Relaxed structures: Al6GaP4As3

Biaxial strain was applied to Al6GaP4As3 in the (0001) plane. Positive strain is tensile. Indices refer to the conventional cell of the ordered crystal (R3m). The atoms and the rest of the lattice relaxed, so that the only stress is the imposed one.

Al6GaP4As3 (R3m), relaxed in HSE06 (VASP):
{"group": "R3m", "cell": {"a": 3.93, "c": 67.363}, "sites": [["Al", "3a", 0, 0, 0.1425], ["Al", "3a", 0, 0, 0.2846], ["Al", "3a", 0, 0, 0.4293], ["Al", "3a", 0, 0, 0.5715], ["Al", "3a", 0, 0, 0.7161], ["Al", "3a", 0, 0, 0.8556], ["As", "3a", 0, 0, 0.0368], ["As", "3a", 0, 0, 0.321], ["As", "3a", 0, 0, 0.892], ["Ga", "3a", 0, 0, 0.0004], ["P", "3a", 0, 0, 0.1777], ["P", "3a", 0, 0, 0.4645], ["P", "3a", 0, 0, 0.6067], ["P", "3a", 0, 0, 0.7513]]}

Al6GaP4As3 (R3m), -1.6% biaxial strain in the (0001) plane, relaxed in HSE06 (VASP):
{"group": "R3m", "cell": {"a": 3.867, "c": 67.915}, "sites": [["Al", "3a", 0, 0, 0.1426], ["Al", "3a", 0, 0, 0.2848], ["Al", "3a", 0, 0, 0.4294], ["Al", "3a", 0, 0, 0.5717], ["Al", "3a", 0, 0, 0.7163], ["Al", "3a", 0, 0, 0.8558], ["As", "3a", 0, 0, 0.0366], ["As", "3a", 0, 0, 0.3209], ["As", "3a", 0, 0, 0.8918], ["Ga", "3a", 0, 0, 0.0006], ["P", "3a", 0, 0, 0.1775], ["P", "3a", 0, 0, 0.4643], ["P", "3a", 0, 0, 0.6065], ["P", "3a", 0, 0, 0.7512]]}

Al6GaP4As3 (R3m), -1.6% biaxial strain in the (0001) plane, relaxed in PBEsol (VASP):
{"group": "R3m", "cell": {"a": 3.867, "c": 67.953}, "sites": [["Al", "3a", 0, 0, 0.1443], ["Al", "3a", 0, 0, 0.2837], ["Al", "3a", 0, 0, 0.4283], ["Al", "3a", 0, 0, 0.5706], ["Al", "3a", 0, 0, 0.7152], ["Al", "3a", 0, 0, 0.8574], ["As", "3a", 0, 0, 0.1082], ["As", "3a", 0, 0, 0.6791], ["As", "3a", 0, 0, 0.9635], ["Ga", "3a", 0, 0, 0.9994], ["P", "3a", 0, 0, 0.2488], ["P", "3a", 0, 0, 0.3934], ["P", "3a", 0, 0, 0.5357], ["P", "3a", 0, 0, 0.8225]]}

Al6GaP4As3 (R3m), -1.6% biaxial strain in the (0001) plane, relaxed in r2SCAN (VASP):
{"group": "R3m", "cell": {"a": 3.867, "c": 67.901}, "sites": [["Al", "3a", 0, 0, 0.1442], ["Al", "3a", 0, 0, 0.2838], ["Al", "3a", 0, 0, 0.4283], ["Al", "3a", 0, 0, 0.5706], ["Al", "3a", 0, 0, 0.7152], ["Al", "3a", 0, 0, 0.8574], ["As", "3a", 0, 0, 0.1081], ["As", "3a", 0, 0, 0.6791], ["As", "3a", 0, 0, 0.9634], ["Ga", "3a", 0, 0, 0.9994], ["P", "3a", 0, 0, 0.2489], ["P", "3a", 0, 0, 0.3934], ["P", "3a", 0, 0, 0.5357], ["P", "3a", 0, 0, 0.8225]]}

Al6GaP4As3 (R3m), -0.8% biaxial strain in the (0001) plane, relaxed in HSE06 (VASP):
{"group": "R3m", "cell": {"a": 3.899, "c": 67.641}, "sites": [["Al", "3a", 0, 0, 0.1425], ["Al", "3a", 0, 0, 0.2847], ["Al", "3a", 0, 0, 0.4294], ["Al", "3a", 0, 0, 0.5716], ["Al", "3a", 0, 0, 0.7162], ["Al", "3a", 0, 0, 0.8557], ["As", "3a", 0, 0, 0.0367], ["As", "3a", 0, 0, 0.3209], ["As", "3a", 0, 0, 0.8919], ["Ga", "3a", 0, 0, 0.0005], ["P", "3a", 0, 0, 0.1776], ["P", "3a", 0, 0, 0.4644], ["P", "3a", 0, 0, 0.6066], ["P", "3a", 0, 0, 0.7513]]}

Al6GaP4As3 (R3m), -0.8% biaxial strain in the (0001) plane, relaxed in PBEsol (VASP):
{"group": "R3m", "cell": {"a": 3.899, "c": 67.649}, "sites": [["Al", "3a", 0, 0, 0.1444], ["Al", "3a", 0, 0, 0.2838], ["Al", "3a", 0, 0, 0.4284], ["Al", "3a", 0, 0, 0.5706], ["Al", "3a", 0, 0, 0.7153], ["Al", "3a", 0, 0, 0.8575], ["As", "3a", 0, 0, 0.1081], ["As", "3a", 0, 0, 0.679], ["As", "3a", 0, 0, 0.9634], ["Ga", "3a", 0, 0, 0.9995], ["P", "3a", 0, 0, 0.2487], ["P", "3a", 0, 0, 0.3933], ["P", "3a", 0, 0, 0.5356], ["P", "3a", 0, 0, 0.8224]]}

Al6GaP4As3 (R3m), -0.8% biaxial strain in the (0001) plane, relaxed in r2SCAN (VASP):
{"group": "R3m", "cell": {"a": 3.899, "c": 67.629}, "sites": [["Al", "3a", 0, 0, 0.1443], ["Al", "3a", 0, 0, 0.2838], ["Al", "3a", 0, 0, 0.4284], ["Al", "3a", 0, 0, 0.5707], ["Al", "3a", 0, 0, 0.7153], ["Al", "3a", 0, 0, 0.8575], ["As", "3a", 0, 0, 0.108], ["As", "3a", 0, 0, 0.6791], ["As", "3a", 0, 0, 0.9633], ["Ga", "3a", 0, 0, 0.9995], ["P", "3a", 0, 0, 0.2488], ["P", "3a", 0, 0, 0.3934], ["P", "3a", 0, 0, 0.5356], ["P", "3a", 0, 0, 0.8224]]}

Al6GaP4As3 (R3m), +0.8% biaxial strain in the (0001) plane, relaxed in HSE06 (VASP):
{"group": "R3m", "cell": {"a": 3.961, "c": 67.094}, "sites": [["Al", "3a", 0, 0, 0.1424], ["Al", "3a", 0, 0, 0.2845], ["Al", "3a", 0, 0, 0.4292], ["Al", "3a", 0, 0, 0.5714], ["Al", "3a", 0, 0, 0.7161], ["Al", "3a", 0, 0, 0.8555], ["As", "3a", 0, 0, 0.0369], ["As", "3a", 0, 0, 0.3211], ["As", "3a", 0, 0, 0.8921], ["Ga", "3a", 0, 0, 0.0003], ["P", "3a", 0, 0, 0.1778], ["P", "3a", 0, 0, 0.4646], ["P", "3a", 0, 0, 0.6067], ["P", "3a", 0, 0, 0.7514]]}

Al6GaP4As3 (R3m), +0.8% biaxial strain in the (0001) plane, relaxed in PBEsol (VASP):
{"group": "R3m", "cell": {"a": 3.962, "c": 67.065}, "sites": [["Al", "3a", 0, 0, 0.1445], ["Al", "3a", 0, 0, 0.2839], ["Al", "3a", 0, 0, 0.4286], ["Al", "3a", 0, 0, 0.5708], ["Al", "3a", 0, 0, 0.7155], ["Al", "3a", 0, 0, 0.8576], ["As", "3a", 0, 0, 0.1079], ["As", "3a", 0, 0, 0.6789], ["As", "3a", 0, 0, 0.9632], ["Ga", "3a", 0, 0, 0.9997], ["P", "3a", 0, 0, 0.2486], ["P", "3a", 0, 0, 0.3932], ["P", "3a", 0, 0, 0.5354], ["P", "3a", 0, 0, 0.8223]]}

Al6GaP4As3 (R3m), +0.8% biaxial strain in the (0001) plane, relaxed in r2SCAN (VASP):
{"group": "R3m", "cell": {"a": 3.962, "c": 67.103}, "sites": [["Al", "3a", 0, 0, 0.1424], ["Al", "3a", 0, 0, 0.2845], ["Al", "3a", 0, 0, 0.4292], ["Al", "3a", 0, 0, 0.5714], ["Al", "3a", 0, 0, 0.716], ["Al", "3a", 0, 0, 0.8555], ["As", "3a", 0, 0, 0.0369], ["As", "3a", 0, 0, 0.3211], ["As", "3a", 0, 0, 0.8921], ["Ga", "3a", 0, 0, 0.0004], ["P", "3a", 0, 0, 0.1778], ["P", "3a", 0, 0, 0.4645], ["P", "3a", 0, 0, 0.6068], ["P", "3a", 0, 0, 0.7514]]}

Al6GaP4As3 (R3m), +1.6% biaxial strain in the (0001) plane, relaxed in HSE06 (VASP):
{"group": "R3m", "cell": {"a": 3.993, "c": 66.838}, "sites": [["Al", "3a", 0, 0, 0.1423], ["Al", "3a", 0, 0, 0.2844], ["Al", "3a", 0, 0, 0.4292], ["Al", "3a", 0, 0, 0.5713], ["Al", "3a", 0, 0, 0.716], ["Al", "3a", 0, 0, 0.8555], ["As", "3a", 0, 0, 0.037], ["As", "3a", 0, 0, 0.3211], ["As", "3a", 0, 0, 0.8922], ["Ga", "3a", 0, 0, 0.0002], ["P", "3a", 0, 0, 0.1778], ["P", "3a", 0, 0, 0.4647], ["P", "3a", 0, 0, 0.6068], ["P", "3a", 0, 0, 0.7515]]}

Al6GaP4As3 (R3m), +1.6% biaxial strain in the (0001) plane, relaxed in PBEsol (VASP):
{"group": "R3m", "cell": {"a": 3.993, "c": 66.786}, "sites": [["Al", "3a", 0, 0, 0.1423], ["Al", "3a", 0, 0, 0.2844], ["Al", "3a", 0, 0, 0.4291], ["Al", "3a", 0, 0, 0.5714], ["Al", "3a", 0, 0, 0.716], ["Al", "3a", 0, 0, 0.8554], ["As", "3a", 0, 0, 0.0369], ["As", "3a", 0, 0, 0.3212], ["As", "3a", 0, 0, 0.8922], ["Ga", "3a", 0, 0, 0.0003], ["P", "3a", 0, 0, 0.1778], ["P", "3a", 0, 0, 0.4647], ["P", "3a", 0, 0, 0.6069], ["P", "3a", 0, 0, 0.7515]]}

Al6GaP4As3 (R3m), +1.6% biaxial strain in the (0001) plane, relaxed in r2SCAN (VASP):
{"group": "R3m", "cell": {"a": 3.993, "c": 66.859}, "sites": [["Al", "3a", 0, 0, 0.1423], ["Al", "3a", 0, 0, 0.2844], ["Al", "3a", 0, 0, 0.4291], ["Al", "3a", 0, 0, 0.5714], ["Al", "3a", 0, 0, 0.7159], ["Al", "3a", 0, 0, 0.8555], ["As", "3a", 0, 0, 0.037], ["As", "3a", 0, 0, 0.3212], ["As", "3a", 0, 0, 0.8922], ["Ga", "3a", 0, 0, 0.0003], ["P", "3a", 0, 0, 0.1778], ["P", "3a", 0, 0, 0.4646], ["P", "3a", 0, 0, 0.6068], ["P", "3a", 0, 0, 0.7514]]}

Al6GaP4As3 (R3m), +1.6% biaxial strain in the (0001) plane, other dimensions held, relaxed in HSE06 (VASP):
{"group": "R3m", "cell": {"a": 3.993, "c": 67.363}, "sites": [["Al", "3a", 0, 0, 0.1424], ["Al", "3a", 0, 0, 0.2844], ["Al", "3a", 0, 0, 0.4292], ["Al", "3a", 0, 0, 0.5714], ["Al", "3a", 0, 0, 0.716], ["Al", "3a", 0, 0, 0.8555], ["As", "3a", 0, 0, 0.0369], ["As", "3a", 0, 0, 0.3211], ["As", "3a", 0, 0, 0.8922], ["Ga", "3a", 0, 0, 0.0003], ["P", "3a", 0, 0, 0.1778], ["P", "3a", 0, 0, 0.4646], ["P", "3a", 0, 0, 0.6067], ["P", "3a", 0, 0, 0.7514]]}

Al6GaP4As3 (R3m), +1.6% biaxial strain in the (0001) plane, other dimensions held, relaxed in PBEsol (VASP):
{"group": "R3m", "cell": {"a": 3.993, "c": 67.353}, "sites": [["Al", "3a", 0, 0, 0.1423], ["Al", "3a", 0, 0, 0.2845], ["Al", "3a", 0, 0, 0.4292], ["Al", "3a", 0, 0, 0.5714], ["Al", "3a", 0, 0, 0.716], ["Al", "3a", 0, 0, 0.8554], ["As", "3a", 0, 0, 0.0369], ["As", "3a", 0, 0, 0.3212], ["As", "3a", 0, 0, 0.8921], ["Ga", "3a", 0, 0, 0.0003], ["P", "3a", 0, 0, 0.1777], ["P", "3a", 0, 0, 0.4646], ["P", "3a", 0, 0, 0.6068], ["P", "3a", 0, 0, 0.7515]]}

Al6GaP4As3 (R3m), +1.6% biaxial strain in the (0001) plane, other dimensions held, relaxed in r2SCAN (VASP):
{"group": "R3m", "cell": {"a": 3.993, "c": 67.363}, "sites": [["Al", "3a", 0, 0, 0.1424], ["Al", "3a", 0, 0, 0.2845], ["Al", "3a", 0, 0, 0.4292], ["Al", "3a", 0, 0, 0.5714], ["Al", "3a", 0, 0, 0.716], ["Al", "3a", 0, 0, 0.8555], ["As", "3a", 0, 0, 0.0369], ["As", "3a", 0, 0, 0.3211], ["As", "3a", 0, 0, 0.8922], ["Ga", "3a", 0, 0, 0.0003], ["P", "3a", 0, 0, 0.1778], ["P", "3a", 0, 0, 0.4646], ["P", "3a", 0, 0, 0.6068], ["P", "3a", 0, 0, 0.7514]]}
